Relaxed structures: InGa6P2As5

One point defect at a time was put into InGa6P2As5: P-on-As antisite (site 1 of 5); Cu interstitial. The perfect cell has 28 atoms. Its lattice was held, and the atoms relaxed.

InGa6P2As5 (Imm2), relaxed in r2SCAN+D4:
{"group": "Imm2", "cell": {"a": 3.985, "b": 3.991, "c": 39.611}, "sites": [["As", "2a", 0, 0, 0.1102], ["As", "2a", 0, 0, 0.2524], ["As", "2a", 0, 0, 0.6812], ["As", "2a", 0, 0, 0.8236], ["As", "2a", 0, 0, 0.961], ["Ga", "2b", 0, 0.5, 0.1454], ["Ga", "2b", 0, 0.5, 0.288], ["Ga", "2b", 0, 0.5, 0.4254], ["Ga", "2b", 0, 0.5, 0.7167], ["Ga", "2b", 0, 0.5, 0.8591], ["Ga", "2b", 0, 0.5, 0.9966], ["In", "2b", 0, 0.5, 0.5686], ["P", "2a", 0, 0, 0.3923], ["P", "2a", 0, 0, 0.5295]]}

A neutral P-on-As antisite (site 1 of 5) in InGa6P2As5 (Imm2), 28-atom cell, relaxed in r2SCAN:
28
Lattice="-4.0075 -4.0005 0 -4.0075 4.0005 0 2.0038 -2.0003 -19.8937" pbc="T T T"
Ga -1.994 -2 -19.789
Ga -2.014 2 -19.789
As -4.008 -2 -18.375
As 0 -2 -18.359
Ga -4.007 -3.997 -16.944
Ga -4.008 -0.004 -16.944
P -2.004 -4.001 -15.616
P -2.004 0 -15.618
Ga -2.003 -1.999 -14.288
Ga -2.005 1.999 -14.288
As -4.008 -2 -12.867
As 0 -2 -12.865
Ga -4.002 -4 -11.442
Ga -4.013 -0.001 -11.442
As -2.004 -4.001 -10.009
As -2.004 0 -10.029
Ga -2.004 -1.988 -8.592
Ga -2.004 1.988 -8.592
As -4.008 -2 -7.17
As -4.008 2 -7.17
Ga -3.961 -4.001 -5.742
Ga -4.054 0 -5.742
P -6.011 0 -4.383
As -2.004 0 -4.384
In -6.011 -1.965 -2.771
In -2.004 -2.036 -2.771
P -4.008 -2 -1.211
P -4.008 2 -1.211

A neutral P-on-As antisite (site 1 of 5) in InGa6P2As5 (Imm2), 28-atom cell, relaxed in PBEsol:
28
Lattice="-4.0003 -3.9935 0 -4.0003 3.9935 0 2.0001 -1.9968 -19.8336" pbc="T T T"
Ga -1.989 -1.996 -19.734
Ga -2.011 1.996 -19.734
As -4 -1.997 -18.324
As 0 -1.997 -18.306
Ga -3.999 -3.989 -16.894
Ga -4.001 -0.005 -16.894
P -2 -3.994 -15.572
P -2 0 -15.575
Ga -1.999 -1.995 -14.251
Ga -2.002 1.995 -14.251
As -4 -1.997 -12.832
As 0 -1.997 -12.83
Ga -3.993 -3.993 -11.409
Ga -4.007 -0.001 -11.409
As -2 -3.994 -9.975
As -2 0 -10
Ga -2 -1.982 -8.563
Ga -2 1.982 -8.563
As -4 -1.997 -7.143
As -4 1.997 -7.143
Ga -3.951 -3.993 -5.717
Ga -4.049 0 -5.717
P -6 0 -4.36
As -2 0 -4.365
In -6 -1.961 -2.76
In -2 -2.033 -2.76
P -4 -1.997 -1.21
P -4 1.997 -1.211

A neutral P-on-As antisite (site 1 of 5) in InGa6P2As5 (Imm2), 28-atom cell, relaxed in r2SCAN+D4:
28
Lattice="-3.9912 -3.9854 0 -3.9912 3.9854 0 1.9956 -1.9927 -19.8057" pbc="T T T"
Ga -1.986 -1.992 -19.7
Ga -2.006 1.992 -19.7
As -3.991 -1.993 -18.291
As 0 -1.993 -18.275
Ga -3.99 -3.981 -16.867
Ga -3.992 -0.004 -16.867
P -1.996 -3.985 -15.546
P -1.996 0 -15.548
Ga -1.994 -1.991 -14.225
Ga -1.997 1.991 -14.225
As -3.991 -1.993 -12.811
As 0 -1.993 -12.808
Ga -3.985 -3.985 -11.393
Ga -3.997 -0.001 -11.393
As -1.996 -3.985 -9.965
As -1.996 0 -9.986
Ga -1.995 -1.98 -8.556
Ga -1.996 1.98 -8.556
As -3.991 -1.993 -7.14
As -3.991 1.993 -7.14
Ga -3.945 -3.985 -5.718
Ga -4.037 0 -5.718
P -5.987 0 -4.365
As -1.996 0 -4.366
In -5.987 -1.957 -2.759
In -1.996 -2.028 -2.759
P -3.991 -1.993 -1.203
P -3.991 1.993 -1.204

A neutral Cu interstitial in InGa6P2As5 (Imm2), 28-atom cell, relaxed in r2SCAN:
29
Lattice="-4.0075 -4.0005 0 -4.0075 4.0005 0 2.0038 -2.0003 -19.8937" pbc="T T T"
Ga -2.004 -2 -19.832
Ga -2.004 2.001 -19.834
As -4.009 -2.008 -18.387
As 0.002 -1.995 -18.388
Ga -4.008 -0.001 -16.944
Ga 0 -0.002 -16.926
P -1.998 -4.001 -15.648
P -2.01 -0.001 -15.648
Ga -2.004 -2.001 -14.337
Ga -2.004 2 -14.339
As -4.008 -2.001 -12.943
As 0.001 -1.999 -12.943
Ga -4.007 0 -11.541
Ga 0 0 -11.538
As -2.002 -4 -10.142
As -2.005 0 -10.142
Ga -2.004 -2 -8.742
Ga -2.004 2.001 -8.741
As -4.007 -2.001 -7.339
As -4.008 2.003 -7.339
Ga -4.008 -4 -5.937
Ga -4.008 0.001 -5.94
As -6.01 -0.011 -4.546
As -2.005 0.013 -4.546
In -2.004 -1.999 -2.935
In -2.004 2.001 -2.889
P -4.008 -2 -1.278
P -4.007 2.002 -1.278
Cu -2.004 -2.005 -0.084

A neutral Cu interstitial in InGa6P2As5 (Imm2), 28-atom cell, relaxed in PBEsol:
29
Lattice="-4.0003 -3.9935 0 -4.0003 3.9935 0 2.0001 -1.9968 -19.8336" pbc="T T T"
Ga -2 -1.996 -19.781
Ga -2 1.997 -19.782
As -4.002 -2.015 -18.336
As 0.001 -1.981 -18.337
Ga -4 -0.001 -16.912
Ga 0 -0.001 -16.867
P -1.989 -3.993 -15.609
P -2.011 -0.001 -15.609
Ga -2 -1.997 -14.303
Ga -2 1.996 -14.305
As -4.001 -1.998 -12.911
As 0.001 -1.995 -12.911
Ga -4 0 -11.511
Ga 0 0 -11.507
As -1.998 -3.993 -10.113
As -2.002 -0.001 -10.113
Ga -2 -1.996 -8.713
Ga -2 1.997 -8.713
As -4 -1.998 -7.311
As -4 1.999 -7.311
Ga -4 0 -5.914
Ga 0 0 -5.91
As -5.999 -0.009 -4.519
As -2.001 0.01 -4.519
In -2 -1.996 -2.91
In -2 1.997 -2.876
P -4.004 -1.997 -1.277
P -3.996 1.998 -1.277
Cu -2 -1.999 -0.062

A neutral Cu interstitial in InGa6P2As5 (Imm2), 28-atom cell, relaxed in r2SCAN+D4:
29
Lattice="-3.9912 -3.9854 0 -3.9912 3.9854 0 1.9956 -1.9927 -19.8057" pbc="T T T"
Ga -1.995 -1.992 -19.745
Ga -1.995 1.993 -19.747
As -3.992 -2.002 -18.303
As 0.001 -1.983 -18.303
Ga -3.991 0 -16.87
Ga 0 0 -16.849
P -1.989 -3.985 -15.58
P -2.002 -0.001 -15.58
Ga -1.996 -1.993 -14.277
Ga -1.996 1.993 -14.279
As -3.992 -1.994 -12.888
As 0.001 -1.992 -12.888
Ga -3.991 0 -11.493
Ga 0 0 -11.49
As -1.994 -3.985 -10.099
As -1.997 -0.001 -10.099
Ga -1.996 -1.993 -8.705
Ga -1.996 1.993 -8.705
As -3.991 -1.994 -7.308
As -3.991 1.994 -7.308
Ga -3.991 0 -5.914
Ga 0 0 -5.911
As -5.986 -0.011 -4.526
As -1.996 0.01 -4.526
In -1.996 -1.993 -2.917
In -1.996 1.992 -2.876
P -3.995 -1.993 -1.271
P -3.987 1.994 -1.271
Cu -1.996 -1.991 -0.069
